Relaxed structures: Be2BO3F

In Be2BO3F, one B atom in 6 was replaced by Si or Sn. All runs used one cell of 42 atoms, in which the atoms and the lattice relaxed.

Be2BO3F (R-3c), relaxed in HSE06:
{"group": "R-3c", "cell": {"a": 4.431, "c": 25.027}, "sites": [["B", "6a", 0, 0, 0.25], ["Be", "12c", 0, 0, 0.0628], ["F", "6b", 0, 0, 0], ["O", "18e", 0, 0.3086, 0.25]]}

Be2BO3F (R-3c), relaxed in PBEsol:
{"group": "R-3c", "cell": {"a": 4.445, "c": 25.039}, "sites": [["B", "6a", 0, 0, 0.25], ["Be", "12c", 0, 0, 0.0629], ["F", "6b", 0, 0, 0], ["O", "18e", 0, 0.3091, 0.75]]}

Be2BO3F (R-3c), relaxed in r2SCAN:
{"group": "R-3c", "cell": {"a": 4.438, "c": 24.952}, "sites": [["B", "6a", 0, 0, 0.25], ["Be", "12c", 0, 0, 0.0629], ["F", "6b", 0, 0, 0], ["O", "18e", 0, 0.3087, 0.75]]}

Be2BO3F (R-3c), relaxed in HISS:
{"group": "R-3c", "cell": {"a": 4.419, "c": 24.984}, "sites": [["B", "6a", 0, 0, 0.25], ["Be", "12c", 0, 0, 0.0629], ["F", "6b", 0, 0, 0], ["O", "18e", 0, 0.3083, 0.75]]}

Si substituting for B in Be2BO3F (R-3c), 1 in 6, spin-polarized, relaxed in HSE06:
42
Lattice="-6.6942 -3.864 0.0032 -6.694 3.8635 -0.0003 2.2332 -1.2842 -8.3244" pbc="T T T"
F -6.563 -1.239 -8.308
Be -6.671 -1.287 -6.756
Be -2.242 -1.279 -6.82
Be -4.469 2.569 -6.809
O -0.693 -1.179 -6.385
B 0.002 -0.001 -6.356
O -5.325 -3.877 -6.332
O -7.365 -2.674 -6.336
O -2.925 -2.678 -6.291
O -9.606 -1.191 -6.296
B -8.927 0 -6.292
O -7.556 0.006 -6.278
O -2.955 0.008 -6.169
O -5.222 1.293 -6.181
O -5.212 -1.312 -6.082
Be -8.837 -2.536 -5.764
Be -6.771 1.351 -5.78
Be -4.466 -2.681 -5.727
Si -4.452 0.014 -5.544
F -8.819 -2.448 -4.181
F -6.849 1.362 -4.202
F -4.377 -2.777 -4.147
Be -8.904 -2.556 -2.605
Be -4.442 -2.608 -2.574
Be -6.711 1.3 -2.631
O -6.005 -0.097 -2.18
O -5.999 -2.476 -2.11
B -11.144 -1.292 -2.079
O -8.054 -1.288 -2.054
B -6.685 -1.286 -2.114
O -3.603 -1.291 -2.11
B -2.23 -1.286 -2.108
O -1.541 -0.099 -2.138
O -8.238 1.394 -2.079
O -3.761 1.386 -2.123
O -5.82 2.574 -2.139
O -10.462 -0.106 -1.987
Be -4.472 0.004 -1.642
Be 0.005 -0.009 -1.623
Be -8.898 0.006 -1.544
F -4.555 0.027 -0.062
F -6.7 3.804 -0.051

Si substituting for B in Be2BO3F (R-3c), 1 in 6, spin-polarized, relaxed in PBEsol:
42
Lattice="-6.7138 -3.8749 0.0052 -6.7136 3.8746 -0.001 2.2405 -1.2849 -8.3213" pbc="T T T"
F -6.551 -1.234 -8.297
Be -2.255 -1.281 -6.819
Be -4.484 2.577 -6.808
Be -6.688 -1.286 -6.745
O -0.698 -1.183 -6.394
B -0.001 0.002 -6.361
O -5.34 -3.884 -6.331
O -7.391 -2.677 -6.341
O -2.937 -2.68 -6.291
O -9.639 -1.194 -6.298
B -8.956 0.003 -6.293
O -7.579 0.009 -6.278
O -2.965 0.008 -6.163
O -5.239 1.299 -6.179
O -5.235 -1.315 -6.049
Be -8.867 -2.54 -5.764
Be -6.793 1.357 -5.784
Be -4.478 -2.688 -5.716
Si -4.465 0.021 -5.512
F -8.845 -2.442 -4.181
F -6.877 1.373 -4.204
F -4.373 -2.805 -4.138
Be -8.929 -2.562 -2.604
Be -4.451 -2.618 -2.565
Be -6.729 1.305 -2.634
O -6.02 -0.095 -2.191
O -6.013 -2.485 -2.111
B -11.174 -1.295 -2.072
O -8.078 -1.291 -2.051
B -6.703 -1.29 -2.118
O -3.615 -1.294 -2.11
B -2.235 -1.288 -2.111
O -1.542 -0.096 -2.146
O -8.259 1.397 -2.079
O -3.768 1.388 -2.124
O -5.837 2.582 -2.141
O -10.489 -0.104 -1.966
Be -4.485 0.005 -1.648
Be 0.005 -0.009 -1.627
Be -8.918 0.008 -1.537
F -4.582 0.029 -0.067
F -6.727 3.812 -0.055

Si substituting for B in Be2BO3F (R-3c), 1 in 6, spin-polarized, relaxed in r2SCAN:
42
Lattice="-6.7012 -3.8671 0.0065 -6.7013 3.8672 -0.0013 2.2371 -1.2806 -8.2858" pbc="T T T"
F -6.498 -1.219 -8.249
Be -2.257 -1.276 -6.793
Be -4.481 2.57 -6.78
Be -6.669 -1.283 -6.706
O -0.697 -1.18 -6.389
O -5.334 -3.876 -6.306
O -7.381 -2.673 -6.33
O -2.935 -2.676 -6.265
O -9.623 -1.191 -6.276
B -8.943 0.003 -6.269
O -7.569 0.008 -6.253
B -0.003 0.002 -6.349
O -2.964 0.006 -6.124
O -5.23 1.292 -6.148
O -5.229 -1.312 -5.985
Be -6.785 1.358 -5.769
Be -4.471 -2.688 -5.681
Be -8.849 -2.533 -5.745
Si -4.457 0.025 -5.481
F -8.811 -2.422 -4.167
F -6.881 1.391 -4.194
F -4.352 -2.83 -4.109
Be -8.909 -2.552 -2.595
Be -6.719 1.307 -2.63
Be -4.438 -2.618 -2.542
O -6.009 -0.094 -2.199
O -6.001 -2.477 -2.1
B -11.15 -1.291 -2.053
B -6.689 -1.285 -2.112
O -3.606 -1.29 -2.099
B -2.23 -1.285 -2.104
O -1.539 -0.097 -2.147
O -8.244 1.397 -2.069
O -3.758 1.388 -2.117
O -5.821 2.579 -2.136
O -8.059 -1.287 -2.035
O -10.468 -0.104 -1.926
Be -4.479 0.008 -1.648
Be 0.005 -0.009 -1.626
Be -8.893 0.01 -1.517
F -4.597 0.038 -0.071
F -6.725 3.797 -0.058

Si substituting for B in Be2BO3F (R-3c), 1 in 6, spin-polarized, relaxed in HISS:
42
Lattice="-6.6765 -3.8537 0.003 -6.6762 3.8531 -0.0006 2.227 -1.2805 -8.3075" pbc="T T T"
F -6.54 -1.236 -8.29
Be -2.239 -1.274 -6.805
Be -4.459 2.559 -6.794
Be -6.651 -1.284 -6.74
O -0.692 -1.175 -6.374
O -5.312 -3.867 -6.32
O -7.345 -2.668 -6.326
O -2.917 -2.672 -6.28
O -9.581 -1.188 -6.286
B -8.904 0 -6.282
O -7.538 0.006 -6.267
B 0.001 -0.001 -6.345
O -5.206 1.288 -6.162
O -5.199 -1.306 -6.062
O -2.95 0.006 -6.149
Be -8.813 -2.529 -5.756
Be -6.755 1.347 -5.773
Be -4.454 -2.675 -5.718
Si -4.441 0.014 -5.529
F -8.795 -2.439 -4.175
F -6.833 1.357 -4.195
F -4.364 -2.77 -4.138
Be -4.43 -2.601 -2.566
Be -8.88 -2.549 -2.6
Be -6.693 1.296 -2.626
O -5.99 -0.098 -2.177
O -5.983 -2.468 -2.105
B -11.114 -1.288 -2.075
O -8.031 -1.284 -2.051
B -6.667 -1.283 -2.11
O -3.592 -1.287 -2.105
B -2.224 -1.282 -2.104
O -1.538 -0.099 -2.136
O -8.217 1.392 -2.076
O -3.751 1.384 -2.121
O -5.803 2.568 -2.136
O -10.434 -0.107 -1.981
Be -4.46 0.005 -1.642
Be 0.005 -0.01 -1.622
Be -8.873 0.007 -1.541
F -4.545 0.031 -0.063
F -6.686 3.791 -0.051

Sn substituting for B in Be2BO3F (R-3c), 1 in 6, spin-polarized, relaxed in HSE06:
42
Lattice="-6.7208 -3.8797 -0.0304 -6.7235 3.8851 -0.0097 2.2188 -1.3173 -8.3171" pbc="T T T"
F -4.402 -5.046 -8.315
F -2.165 -1.419 -8.277
Sn -4.433 0.016 -7.492
Be -6.836 -1.42 -6.773
Be -11.233 -1.21 -6.653
O -5.288 -1.486 -6.608
Be -2.134 -1.362 -6.617
O -5.284 1.35 -6.35
O -2.9 -0.05 -6.29
O -2.914 -2.733 -6.185
O -9.659 -1.225 -6.194
O -7.585 -0.054 -6.206
B -8.959 -0.042 -6.194
O -5.354 -3.911 -6.058
O -7.417 -2.738 -6.118
B -0.003 -0.039 -6.054
O -0.676 -1.233 -6.049
Be -4.508 -2.572 -5.774
Be -6.698 1.243 -5.696
Be -2.253 1.233 -5.661
F -4.542 -2.329 -4.216
F -6.658 1.174 -4.102
F -2.303 1.245 -4.079
Be -4.511 -2.529 -2.678
Be -6.733 1.292 -2.561
Be -2.269 1.301 -2.528
O -10.552 -0.084 -2.277
O -6.06 -2.454 -2.138
B -11.232 -1.269 -2.148
O -8.124 -1.27 -2.067
B -6.75 -1.273 -2.06
O -3.623 -1.279 -2.088
O -8.293 1.41 -2.052
O -5.89 2.611 -2.056
B -2.255 -1.277 -2.047
O -6.058 -0.083 -1.958
O -1.57 -0.088 -1.989
O -3.826 1.424 -2.018
Be -6.724 -3.826 -1.579
Be -9.052 0.008 -1.633
Be -4.468 -0.007 -1.536
F -9.293 -0.01 -0.074

Sn substituting for B in Be2BO3F (R-3c), 1 in 6, spin-polarized, relaxed in PBEsol:
42
Lattice="-6.7354 -3.8866 -0.0389 -6.7392 3.8939 -0.0156 2.215 -1.3232 -8.2952" pbc="T T T"
F -4.407 -5.041 -8.293
F -2.159 -1.425 -8.25
Sn -4.433 0.016 -7.523
Be -6.861 -1.43 -6.791
O -5.304 -1.518 -6.666
Be -2.146 -1.374 -6.596
Be -11.26 -1.223 -6.646
O -2.924 -0.064 -6.259
O -5.301 1.338 -6.346
O -2.926 -2.749 -6.171
O -9.685 -1.241 -6.185
B -8.982 -0.053 -6.186
O -7.601 -0.065 -6.198
O -7.438 -2.749 -6.114
O -5.365 -3.931 -6.027
O -0.686 -1.248 -6.017
B -0.007 -0.049 -6.027
Be -4.522 -2.575 -5.782
Be -6.718 1.229 -5.689
Be -2.264 1.227 -5.648
F -4.574 -2.281 -4.229
F -6.666 1.155 -4.092
F -2.303 1.24 -4.064
Be -4.527 -2.521 -2.693
Be -9.011 -2.579 -2.552
Be -6.75 1.298 -2.551
O -10.578 -0.074 -2.319
B -11.26 -1.262 -2.166
O -6.076 -2.454 -2.143
O -8.149 -1.265 -2.062
B -6.769 -1.269 -2.05
O -3.636 -1.276 -2.089
O -5.911 2.624 -2.057
B -2.263 -1.274 -2.034
O -1.576 -0.079 -1.966
O -8.312 1.416 -2.045
O -3.838 1.433 -2.012
O -6.073 -0.074 -1.935
Be -6.74 -3.827 -1.578
Be -9.084 0.015 -1.644
Be -4.478 0 -1.53
F -9.373 -0.01 -0.095

Sn substituting for B in Be2BO3F (R-3c), 1 in 6, spin-polarized, relaxed in r2SCAN:
42
Lattice="-6.7219 -3.8787 -0.0431 -6.7268 3.888 -0.0157 2.2082 -1.3256 -8.2675" pbc="T T T"
F -4.398 -5.019 -8.266
F -2.149 -1.426 -8.218
Sn -4.417 0.012 -7.491
Be -6.85 -1.439 -6.781
O -5.292 -1.529 -6.677
Be -2.14 -1.38 -6.561
Be -11.238 -1.223 -6.618
O -5.29 1.328 -6.329
O -9.664 -1.247 -6.164
B -8.964 -0.062 -6.165
O -7.586 -0.074 -6.182
O -2.92 -0.076 -6.227
O -7.421 -2.753 -6.096
O -2.918 -2.755 -6.147
O -5.355 -3.931 -5.993
O -0.682 -1.253 -5.988
B -0.006 -0.058 -5.996
Be -4.518 -2.573 -5.771
Be -6.701 1.218 -5.67
Be -2.258 1.213 -5.622
F -4.577 -2.246 -4.23
F -6.649 1.14 -4.079
F -2.294 1.23 -4.043
Be -4.523 -2.507 -2.7
Be -8.995 -2.571 -2.54
Be -6.739 1.297 -2.546
O -10.561 -0.07 -2.341
B -11.243 -1.254 -2.176
O -6.068 -2.444 -2.146
O -8.134 -1.258 -2.058
O -3.631 -1.271 -2.086
O -5.903 2.627 -2.06
B -6.758 -1.262 -2.047
B -2.261 -1.27 -2.027
O -8.301 1.417 -2.044
O -3.835 1.438 -2.005
O -6.064 -0.071 -1.923
O -1.578 -0.078 -1.947
Be -9.075 0.018 -1.652
Be -6.727 -3.812 -1.576
Be -4.47 0.002 -1.523
F -9.378 -0.016 -0.106

Sn substituting for B in Be2BO3F (R-3c), 1 in 6, spin-polarized, relaxed in HISS:
42
Lattice="-6.7023 -3.8691 -0.0324 -6.705 3.8746 -0.0117 2.2101 -1.3138 -8.3013" pbc="T T T"
F -4.386 -5.037 -8.3
F -2.171 -1.415 -8.262
Sn -4.421 0.015 -7.473
Be -6.819 -1.416 -6.762
O -5.272 -1.48 -6.606
Be -2.131 -1.359 -6.601
Be -11.202 -1.208 -6.641
O -5.273 1.343 -6.352
O -2.894 -0.047 -6.287
O -2.907 -2.728 -6.172
O -9.633 -1.221 -6.181
O -7.567 -0.055 -6.197
B -8.936 -0.042 -6.183
O -7.398 -2.731 -6.109
O -5.342 -3.901 -6.049
O -0.676 -1.229 -6.04
B -0.005 -0.039 -6.043
Be -4.5 -2.563 -5.767
Be -6.68 1.239 -5.69
Be -2.248 1.228 -5.649
F -4.535 -2.32 -4.21
F -6.639 1.173 -4.099
F -2.297 1.237 -4.069
Be -4.5 -2.521 -2.673
Be -6.714 1.289 -2.559
Be -2.264 1.297 -2.519
O -10.525 -0.084 -2.277
O -6.045 -2.446 -2.135
B -11.202 -1.265 -2.149
O -8.101 -1.266 -2.066
B -6.732 -1.268 -2.059
O -3.613 -1.276 -2.084
O -8.271 1.408 -2.052
O -5.873 2.604 -2.057
B -2.249 -1.274 -2.042
O -6.043 -0.083 -1.958
O -1.567 -0.088 -1.981
O -3.817 1.421 -2.013
Be -6.705 -3.815 -1.58
Be -9.028 0.01 -1.636
Be -4.459 -0.007 -1.536
F -9.266 -0.008 -0.077
